Relaxed structures: PdFeTe2

Films of PdFeTe2 were cut with (10-10) or (11-20) faces. Each has the bulk's composition, and bare surfaces. The in-plane lattice was held at the bulk's, and all atoms relaxed.

PdFeTe2 (P-3m1), spin-polarized, relaxed in r2SCAN (VASP):
{"group": "P-3m1", "cell": {"a": 4.245, "c": 5.519}, "sites": [["Fe", "1a", 0, 0, 0], ["Pd", "1b", 0, 0, 0.5], ["Te", "2d", "1/3", "2/3", 0.2401]]}

PdFeTe2 (P-3m1), spin-polarized, relaxed in LDA (SIESTA) (doubtful):
{"group": "P-3m1", "cell": {"a": 3.991, "c": 5.527}, "sites": [["Fe", "1a", 0, 0, 0], ["Pd", "1b", 0, 0, 0.5], ["Te", "2d", "1/3", "2/3", 0.2215]]}

The (10-10) surface of PdFeTe2 (P-3m1), 10.3 Å film, spin-polarized, relaxed in r2SCAN (VASP):
12
Lattice="4.2451 0 0 0 5.5188 0 0 0 22.1803" pbc="T T F"
Te 0 1.428 6.204
Fe 2.123 0.106 7.421
Pd 2.123 2.803 7.492
Te 0 4.113 8.601
Te 2.123 1.245 9.937
Fe 0 0 11.09
Pd 0 2.759 11.09
Te 2.123 4.273 12.244
Te 0 1.406 13.579
Pd 2.123 2.716 14.688
Fe 2.123 5.413 14.76
Te 0 4.091 15.976

The (10-10) surface of PdFeTe2 (P-3m1), 10.3 Å film, spin-polarized, relaxed in PBEsol (VASP):
12
Lattice="3.9754 0 0 0 5.507 0 0 0 22.1803" pbc="T T F"
Te 0 1.294 6.482
Fe 1.988 0.116 7.704
Pd 1.988 2.809 7.713
Te 0 4.276 8.747
Te 1.988 1.216 10.009
Fe 0 0 11.09
Pd 0 2.753 11.09
Te 1.988 4.29 12.172
Te 0 1.231 13.434
Pd 1.988 2.698 14.467
Fe 1.988 5.391 14.476
Te 0 4.213 15.698

The (10-10) surface of PdFeTe2 (P-3m1), 10.3 Å film, spin-polarized, relaxed in LDA (SIESTA):
12
Lattice="3.9761 0 0 0 5.4947 0 0 0 22.1803" pbc="T T F"
Te 0 1.208 6.444
Fe 1.988 0.076 7.724
Pd 1.988 2.747 7.662
Te 0 4.212 8.734
Te 1.988 1.225 9.992
Fe 0 0 11.09
Pd 0 2.747 11.09
Te 1.988 4.27 12.188
Te 0 1.282 13.447
Pd 1.988 2.748 14.518
Fe 1.988 5.418 14.457
Te 0 4.287 15.736

The (11-20) surface of PdFeTe2 (P-3m1), 8.0 Å film, spin-polarized, relaxed in r2SCAN (VASP):
16
Lattice="5.5188 0 0 0 7.3527 0 0 0 18.9628" pbc="T T F"
Te 4.169 1.838 5.484
Te 1.35 5.515 5.484
Fe 0 0 6.812
Fe 0 3.676 6.812
Pd 2.759 0 6.863
Pd 2.759 3.676 6.863
Te 1.312 1.838 8.205
Te 4.207 5.515 8.205
Te 4.207 1.838 10.758
Te 1.312 5.515 10.758
Pd 2.759 0 12.1
Pd 2.759 3.676 12.1
Fe 0 0 12.15
Fe 0 3.676 12.15
Te 1.35 1.838 13.479
Te 4.169 5.515 13.479

The (11-20) surface of PdFeTe2 (P-3m1), 8.0 Å film, spin-polarized, relaxed in PBEsol (VASP):
16
Lattice="5.507 0 0 0 6.8855 0 0 0 18.9628" pbc="T T F"
Te 4.285 1.721 5.632
Te 1.222 5.165 5.632
Fe 0 0 6.946
Pd 2.753 0 6.949
Fe 0 3.443 6.946
Pd 2.753 3.443 6.949
Te 1.219 1.721 8.288
Te 4.288 5.164 8.288
Te 4.288 1.722 10.675
Te 1.219 5.164 10.675
Fe 0 0 12.017
Pd 2.753 0 12.014
Fe 0 3.443 12.017
Pd 2.753 3.443 12.014
Te 1.222 1.722 13.331
Te 4.285 5.164 13.331

The (11-20) surface of PdFeTe2 (P-3m1), 8.0 Å film, spin-polarized, relaxed in LDA (SIESTA):
16
Lattice="5.4947 0 0 0 6.8868 0 0 0 18.9628" pbc="T T F"
Te 4.301 1.722 5.684
Te 1.194 5.165 5.684
Fe 0 0 7.036
Pd 2.747 0 7.002
Fe 0 3.443 7.036
Pd 2.747 3.443 7.002
Te 1.241 1.722 8.38
Te 4.254 5.165 8.38
Te 4.254 1.722 10.582
Te 1.241 5.165 10.582
Fe 0 0 11.927
Fe 0 3.443 11.927
Pd 2.747 0 11.96
Pd 2.747 3.443 11.96
Te 1.194 1.722 13.279
Te 4.301 5.165 13.279
